Eu2GaAl (R3m)

This crystal was modelled from Ba2GaAl (R3m) by replacing Ba by Eu.

Structure relaxed by rVV10 in our DFT code. Also run on that structure: optB86b-vdW+U (VASP; U = 6 eV on Eu f). Relaxed separately: the hybrid HSE06+D3(BJ) (our DFT code).

Computing times, on virtual CPUs of a shared AMD EPYC server
Method | k-points | One run
rVV10 (our DFT code) | 9×9×9 | 2 min on 1 CPU
optB86b-vdW+U (VASP) | 9×9×9 | not given
r2SCAN+D3(BJ) (our DFT code) | 9×9×9 | 1.8 min on 1 CPU
HISS (our DFT code) | 7×7×7 | 2 min on 8 CPUs
HSE06+D3(BJ) (our DFT code) | 7×7×7 | 53 s on 8 CPUs
One run is the wall time to compute the 4-atom cell from scratch, at fixed geometry with those k-points, plus any analysis of its bands, orbitals and charges, which differs between methods.

The cell's proportions changed by 43% as it relaxed. A machine-learned potential finds that this structure, once disturbed, distorts and gains at least 78 meV per atom. rVV10: Without U the 4f levels lie too near the Fermi level. HSE06+D3(BJ): An open 4f shell can settle in one of several states, which need not be the lowest. optB86b-vdW+U: An open 4f shell can settle in one of several states. HSE06+D3(BJ) (our DFT code): In tests on layered crystals, this functional made a layer's own lattice about 1% too small, and put the layers about 3% too close. HSE06+D3(BJ) tends to make a metal's bands too wide and its moments too large, so a GGA is often nearer to measurement. The density of states is a broadened average over interpolated bands, and can be 20% or more from the value at the Fermi level itself. The spins were started parallel, and another order may lie lower. The geometry comes from the rVV10 functional, which tends to make lattice constants too large, by up to about 3%.

The crystal is trigonal (R3m). Its primitive cell in extended XYZ format, in Å:
4
Lattice="-2.2591 -3.913 0 4.5183 0 0 -2.2591 1.3043 6.4274" pbc="T T T"
Al 0 -2.609 1.924
Ga 2.259 -1.304 1.431
Eu 0 -2.609 6.203
Eu 0 0 3.676

Property | rVV10 | HSE06+D3(BJ) | optB86b-vdW+U
Formation energy (eV/atom) | −0.284 | −0.342 | n/a
Spin moment per atom (μB) | 3.71 | 3.85 | 3.79
Volume per atom (Å³) | 28.41 | 28.40 | n/a
Bulk modulus (GPa) | n/a | 19 | n/a
Density of states at E_F (states/eV per atom) | 3.14 | 0.37 | 0.66

It has no band gap in rVV10, and the states at the Fermi level are mainly Eu f. It has none in HISS or HSE06+D3(BJ) either. r2SCAN-L in the program VASP has no result, as it failed a test of convergence.

At 0 K, rVV10 finds no imaginary vibration at the zone centre.